Relaxed structures: Nb3VAu2

The V and Nb atoms of Nb3VAu2 were arranged in different patterns on the sites that they share. All patterns used one cell of 12 atoms with 8 of these sites, and the atoms and the lattice relaxed.

Nb3VAu2 (Pm), relaxed in r2SCAN:
{"group": "Pm", "cell": {"a": 4.256, "b": 3.514, "c": 7.097, "beta": 107.42}, "sites": [["Au", "1a", 0.0074, 0, 0.0147], ["Au", "1b", 0.4976, 0.5, 0.9952], ["Nb", "1a", 0.3289, 0, 0.6575], ["Nb", "1a", 0.6651, 0, 0.3304], ["Nb", "1b", 0.8318, 0.5, 0.6633], ["V", "1b", 0.1692, 0.5, 0.3389]]}

Nb3VAu2 (Pm), relaxed in PBEsol:
{"group": "Pm", "cell": {"a": 4.225, "b": 3.471, "c": 7.057, "beta": 107.4}, "sites": [["Au", "1a", 0.0067, 0, 0.0133], ["Au", "1b", 0.498, 0.5, 0.9959], ["Nb", "1a", 0.3289, 0, 0.6581], ["Nb", "1a", 0.6652, 0, 0.3303], ["Nb", "1b", 0.8316, 0.5, 0.6634], ["V", "1b", 0.1696, 0.5, 0.3389]]}

Nb3VAu2 (Pm), relaxed in r2SCAN+rVV10:
{"group": "Pm", "cell": {"a": 4.237, "b": 3.504, "c": 7.073, "beta": 107.4}, "sites": [["Au", "1a", 0.0071, 0, 0.0143], ["Au", "1b", 0.4978, 0.5, 0.9956], ["Nb", "1a", 0.3292, 0, 0.6581], ["Nb", "1a", 0.6649, 0, 0.3301], ["Nb", "1b", 0.832, 0.5, 0.6637], ["V", "1b", 0.1689, 0.5, 0.3382]]}

Nb3VAu2 (P-1), relaxed in PBEsol:
{"group": "P-1", "cell": {"a": 5.468, "b": 5.473, "c": 7.073, "alpha": 76.63, "beta": 76.64, "gamma": 77.93}, "sites": [["Au", "2i", 0.2426, 0.0152, 0.5085], ["Au", "2i", 0.2478, 0.5206, 0.4871], ["Nb", "2i", 0.0838, 0.3343, 0.1641], ["Nb", "2i", 0.4131, 0.6697, 0.8352], ["Nb", "2i", 0.4166, 0.1673, 0.8312], ["V", "2i", 0.0835, 0.8427, 0.1507]]}

Nb3VAu2 (P-1), relaxed in r2SCAN+rVV10:
{"group": "P-1", "cell": {"a": 5.496, "b": 5.5, "c": 7.094, "alpha": 76.68, "beta": 76.67, "gamma": 78.37}, "sites": [["Au", "2i", 0.2425, 0.0141, 0.509], ["Au", "2i", 0.2479, 0.5199, 0.4866], ["Nb", "2i", 0.0839, 0.3344, 0.1644], ["Nb", "2i", 0.4131, 0.6697, 0.835], ["Nb", "2i", 0.4166, 0.1674, 0.8312], ["V", "2i", 0.0837, 0.8423, 0.1516]]}

Nb3VAu2 (C2/m), relaxed in PBEsol:
{"group": "C2/m", "cell": {"a": 8.489, "b": 6.897, "c": 7.059, "beta": 107.09}, "sites": [["Au", "4g", 0, 0.2687, 0], ["Au", "4i", 0.2391, 0, 0.9947], ["Nb", "4i", 0.0826, 0, 0.3305], ["Nb", "8j", 0.1649, 0.2547, 0.6638], ["V", "4i", 0.0882, 0.5, 0.3473]]}

Nb3VAu2 (C2/m), relaxed in r2SCAN+rVV10:
{"group": "C2/m", "cell": {"a": 8.512, "b": 6.959, "c": 7.079, "beta": 107.11}, "sites": [["Au", "4g", 0, 0.2681, 0], ["Au", "4i", 0.2398, 0, 0.9944], ["Nb", "4i", 0.0826, 0, 0.3304], ["Nb", "8j", 0.1649, 0.2548, 0.6639], ["V", "4i", 0.0883, 0.5, 0.3466]]}

Nb3VAu2 (P1), relaxed in r2SCAN:
12
Lattice="3.4924 -4.2544 -0.0103 -3.5272 -4.2827 -0.0058 0.0129 2.1218 -6.7592" pbc="T T T"
Nb 0.013 -4.272 -4.517
Nb -1.784 -2.152 -4.544
Nb 1.777 -2.131 -4.514
Nb -0.02 -0.011 -4.541
V -0.029 -6.417 -2.372
V 1.735 -4.276 -2.37
Nb -1.768 -4.28 -2.294
Nb -0.004 -2.138 -2.291
Au -1.723 -6.374 -0.084
Au 1.666 -6.424 -0.121
Au 3.43 -4.283 -0.118
Au 0.041 -4.233 -0.081

Nb3VAu2 (P1), relaxed in r2SCAN+rVV10:
12
Lattice="3.4818 -4.2361 -0.0097 -3.5153 -4.2632 -0.0059 0.012 2.1127 -6.7392" pbc="T T T"
Nb 0.012 -4.254 -4.507
Nb -1.777 -2.142 -4.533
Nb 1.77 -2.122 -4.504
Nb -0.02 -0.01 -4.53
V -0.028 -6.389 -2.361
V 1.73 -4.257 -2.358
Nb -1.761 -4.261 -2.285
Nb -0.003 -2.129 -2.282
Au 1.663 -6.395 -0.119
Au -1.717 -6.346 -0.085
Au 3.421 -4.264 -0.116
Au 0.041 -4.214 -0.082
